Crystal record: Y3ScC2S2 (P3m1)

Y3ScC2S2 was derived from Y3ScC2Se2 (P3m1) by replacing Se by S.

How was it computed?
Structure relaxed by r2SCAN in our DFT code. Also run on that structure: the hybrid HSE06 (our DFT code). Relaxed separately: PBEsol (our DFT code) and the machine-learned potential PET-OMat-S.

Computing times, on virtual CPUs of a shared AMD EPYC server
Method | k-points | One run
r2SCAN (our DFT code) | 12×12×3 | 79 s on 1 CPU
PBEsol (our DFT code) | 12×12×3 | 42 s on 1 CPU
rMS-RPBEl (VASP) | 12×12×3 | not given
TPSS (VASP) | 12×12×3 | not given
HSE06 (our DFT code) | 10×10×3 | 98 s on 4 CPUs
PET-OMat-S | n/a | under 1 s on 1 CPU
One run is the wall time to compute the 8-atom cell from scratch, at fixed geometry with those k-points, plus any analysis of its bands, orbitals and charges, which differs between methods.

The formation energy's elemental references include diamond-cubic C and the S8 molecule. The density of states is a broadened average over interpolated bands, and can be 20% or more from the value at the Fermi level itself.

What does the calculation predict?
Property | r2SCAN | HSE06 | PBEsol | PET-OMat-S
Band gap (eV) | 0.26 | 0.62 | 0.00 | n/a
Formation energy (eV/atom) | −1.551 | n/a | −1.339 | −1.306
Volume per atom (Å³) | 18.24 | n/a | 17.65 | 18.25
Bulk modulus (GPa) | n/a | n/a | 117 | 108
Density of states at E_F (states/eV per atom) | n/a | n/a | 0.06 | n/a
Shear modulus (GPa) | n/a | n/a | 79 | 73

What is known of its stability?
At 0 K, PBEsol finds no imaginary vibration in a supercell of 256 atoms.

Where are the atoms?
data_Y3ScC2S2
_symmetry_space_group_name_H-M 'P3m1'
_symmetry_Int_Tables_number 156
_cell_length_a 3.648
_cell_length_b 3.648
_cell_length_c 12.659
_cell_angle_alpha 90
_cell_angle_beta 90
_cell_angle_gamma 120
loop_
_atom_site_label
_atom_site_fract_x
_atom_site_fract_y
_atom_site_fract_z
C1 0.6667 0.3333 0.4106
C2 0.6667 0.3333 0.8983
Sc1 0.3333 0.6667 0.8029
S1 0 0 0.6681
S2 0.3333 0.6667 0.154
Y1 0 0 0.0038
Y2 0 0 0.3036
Y3 0.3333 0.6667 0.5171